Crystal record: HfTiCl6 (Fm-3m)

HfTiCl6 was derived from HfTiF6 (Fm-3m) by replacing F by Cl.

r2SCAN: meta-GGA DFT (VASP), gave the structure
PBEsol: plane-wave DFT (GPAW), relaxed for itself
SevenNet-l3i5: machine-learned potential, relaxed for itself

Computing times, on virtual CPUs of a shared Intel Xeon server
Method | k-points | One run
r2SCAN (VASP) | 7×7×7 | not given
r2SCAN (GPAW) | 7×7×7 | 3.2 min on 8 CPUs
PBEsol (GPAW) | 7×7×7 | 2.1 min on 4 CPUs
sX-LDA (VASP) | 4×4×4 | not given
SevenNet-l3i5 | n/a | under 1 s on 1 CPU
PBEsol+DMFT (w2dynamics) | 6×6×6 | not given
One run is the wall time to compute the 8-atom cell from scratch, at fixed geometry with those k-points, plus any analysis of its bands, orbitals and charges, which differs between methods. DMFT's k-points and times are for primitive cells, which can have fewer atoms, and one run covers its bands and all the iterations of its loop.

A machine-learned potential finds that this structure, once disturbed, distorts and gains at least 43 meV per atom. r2SCAN tends to overstate a metal's moments. r2SCAN often misses the gap of magnetic compounds like this one. The density of states is a broadened average over interpolated bands, and can be 20% or more from the value at the Fermi level itself. The spins were started parallel, and another order may lie lower.

The crystal is cubic (Fm-3m). Its primitive cell in extended XYZ format, in Å:
8
Lattice="0 4.9313 4.9313 4.9313 0 4.9313 4.9313 4.9313 0" pbc="T T T"
Cl 2.439 4.931 4.931
Cl 7.424 4.931 4.931
Cl 4.931 2.439 4.931
Cl 4.931 7.424 4.931
Cl 4.931 4.931 2.439
Cl 4.931 4.931 7.424
Ti 4.931 4.931 4.931
Hf 0 0 0

Property | r2SCAN | PBEsol | SevenNet-l3i5
Formation energy (eV/atom) | −1.859 | −1.634 | −1.647
Spin moment per atom (μB) | 0.25 | 0.24 | n/a
Volume per atom (Å³) | 29.98 | 28.89 | 30.18
Bulk modulus (GPa) | 43 | 45 | 43
Density of states at E_F (states/eV per atom) | 0.62 | 0.59 | n/a
Shear modulus (GPa) | 24 | 25 | 20

It has no band gap in r2SCAN, and the states at the Fermi level are mainly Ti d. The hybrid HSE06 in the program VASP has no result, as it failed a test of convergence. Dynamical mean-field theory (PBEsol+DMFT in w2dynamics; U = 4.6 eV and J = 0.57 eV on Ti d; a static U of 4 eV on Cl p) describes the paramagnet at 600 K. Such results depend on U and J, and a gap is typically 0.6 eV off. The paramagnet is an insulator, whose states are 86% Ti d just below the gap and 54% just above. It has a gap of about 1.2 eV and unscreened d moments of up to 1.9 μB.

At 0 K, SevenNet-l3i5 finds a vibration that is very soft or unstable.